Relaxed structures: RhAu4

The outermost plane of Au on both faces of a (101) film of RhAu4 was replaced by Cu, Ag or Pt. The film has 15 atoms in its cell. They relaxed, at the in-plane lattice that an earlier step gave it.

A (101) film of RhAu4, about 10 Å thick ({531} on the underlying cubic axes), relaxed in PBEsol:
15
Lattice="4.9225 0.0012 0 -0.8298 4.852 0 0 0 22.5356" pbc="T T F"
Au 2.421 3.843 6.64
Au 0.752 0.205 7.141
Rh 3.182 1.42 7.871
Au 0.712 2.621 8.452
Au 3.209 3.887 9.254
Au 1.616 0.304 9.905
Au 4.07 1.57 10.574
Rh 1.599 2.804 11.268
Au 4.051 4.039 11.961
Au 2.411 0.452 12.631
Au -0.011 1.721 13.282
Au 2.486 2.987 14.083
Rh 0.016 4.188 14.665
Au 3.276 0.55 15.395
Au 0.777 1.765 15.896

A (101) film of RhAu4, about 10 Å thick ({531} on the underlying cubic axes), relaxed in r2SCAN:
15
Lattice="4.9225 0.0012 0 -0.8298 4.852 0 0 0 22.5356" pbc="T T F"
Au 2.451 3.799 6.524
Au 0.776 0.188 7.026
Rh 3.199 1.379 7.806
Au 0.722 2.598 8.385
Au 3.209 3.866 9.195
Au 1.617 0.292 9.876
Au 4.074 1.567 10.563
Rh 1.599 2.804 11.268
Au 4.046 4.042 11.972
Au 2.41 0.463 12.66
Au -0.011 1.742 13.341
Au 2.476 3.01 14.151
Rh -0.001 4.229 14.73
Au 3.252 0.568 15.51
Au 0.747 1.809 16.012

A (101) film of RhAu4, about 10 Å thick ({531} on the underlying cubic axes), with Cu for the outermost Au, relaxed in PBEsol:
15
Lattice="4.9225 0.0012 0 -0.8298 4.852 0 0 0 22.2557" pbc="T T F"
Cu 2.341 3.94 6.752
Au 0.684 0.167 7.042
Rh 3.147 1.425 7.74
Au 0.701 2.629 8.264
Au 3.193 3.882 9.121
Au 1.609 0.31 9.766
Au 4.071 1.574 10.428
Rh 1.599 2.804 11.128
Au 4.049 4.035 11.828
Au 2.419 0.445 12.49
Au 0.005 1.725 13.135
Au 2.497 2.978 13.991
Rh 0.051 4.183 14.515
Au 3.344 0.589 15.213
Cu 0.857 1.667 15.503

A (101) film of RhAu4, about 10 Å thick ({531} on the underlying cubic axes), with Cu for the outermost Au, relaxed in r2SCAN:
15
Lattice="4.9225 0.0012 0 -0.8298 4.852 0 0 0 22.2557" pbc="T T F"
Cu 2.361 3.892 6.672
Au 0.693 0.126 6.929
Rh 3.15 1.384 7.665
Au 0.699 2.594 8.185
Au 3.192 3.859 9.072
Au 1.61 0.302 9.733
Au 4.073 1.568 10.416
Rh 1.599 2.804 11.128
Au 4.048 4.041 11.84
Au 2.418 0.454 12.523
Au 0.006 1.749 13.184
Au 2.499 3.014 14.071
Rh 0.048 4.224 14.591
Au 3.335 0.63 15.327
Cu 0.837 1.716 15.583

A (101) film of RhAu4, about 10 Å thick ({531} on the underlying cubic axes), with Ag for the outermost Au, relaxed in PBEsol:
15
Lattice="4.9225 0.0012 0 -0.8298 4.852 0 0 0 22.2557" pbc="T T F"
Ag 2.414 3.821 6.428
Au 0.748 0.222 7.04
Rh 3.19 1.389 7.786
Au 0.713 2.649 8.298
Au 3.188 3.878 9.074
Au 1.607 0.305 9.776
Au 4.077 1.574 10.446
Rh 1.599 2.804 11.128
Au 4.043 4.034 11.809
Au 2.421 0.45 12.48
Au 0.01 1.73 13.182
Au 2.485 2.959 13.958
Rh 0.008 4.219 14.47
Au 3.28 0.534 15.216
Ag 0.784 1.786 15.827

A (101) film of RhAu4, about 10 Å thick ({531} on the underlying cubic axes), with Ag for the outermost Au, relaxed in r2SCAN:
15
Lattice="4.9225 0.0012 0 -0.8298 4.852 0 0 0 22.2557" pbc="T T F"
Ag 2.439 3.775 6.313
Au 0.767 0.203 6.927
Rh 3.205 1.349 7.721
Au 0.721 2.629 8.226
Au 3.19 3.855 9.017
Au 1.608 0.296 9.746
Au 4.08 1.571 10.432
Rh 1.599 2.804 11.128
Au 4.041 4.038 11.824
Au 2.42 0.46 12.51
Au 0.008 1.752 13.239
Au 2.477 2.979 14.029
Rh -0.007 4.258 14.535
Au 3.261 0.552 15.329
Ag 0.759 1.833 15.942

A (101) film of RhAu4, about 10 Å thick ({531} on the underlying cubic axes), with Pt for the outermost Au, relaxed in PBEsol:
15
Lattice="4.9225 0.0012 0 -0.8298 4.852 0 0 0 22.2557" pbc="T T F"
Pt 2.412 3.881 6.689
Au 0.744 0.173 6.97
Rh 3.153 1.472 7.586
Au 0.689 2.588 8.314
Au 3.238 3.897 9.176
Au 1.64 0.307 9.742
Au 4.057 1.566 10.415
Rh 1.599 2.804 11.128
Au 4.063 4.043 11.841
Au 2.388 0.448 12.514
Au -0.04 1.711 13.08
Au 2.509 3.02 13.942
Rh 0.045 4.136 14.669
Au 3.284 0.582 15.286
Pt 0.786 1.727 15.566

A (101) film of RhAu4, about 10 Å thick ({531} on the underlying cubic axes), with Pt for the outermost Au, relaxed in r2SCAN:
15
Lattice="4.9225 0.0012 0 -0.8298 4.852 0 0 0 22.2557" pbc="T T F"
Pt 2.428 3.835 6.594
Au 0.754 0.146 6.847
Rh 3.155 1.432 7.491
Au 0.685 2.552 8.246
Au 3.234 3.875 9.121
Au 1.643 0.297 9.71
Au 4.064 1.56 10.413
Rh 1.599 2.804 11.128
Au 4.057 4.049 11.843
Au 2.385 0.459 12.546
Au -0.036 1.732 13.135
Au 2.513 3.055 14.01
Rh 0.043 4.176 14.765
Au 3.274 0.61 15.409
Pt 0.77 1.773 15.661
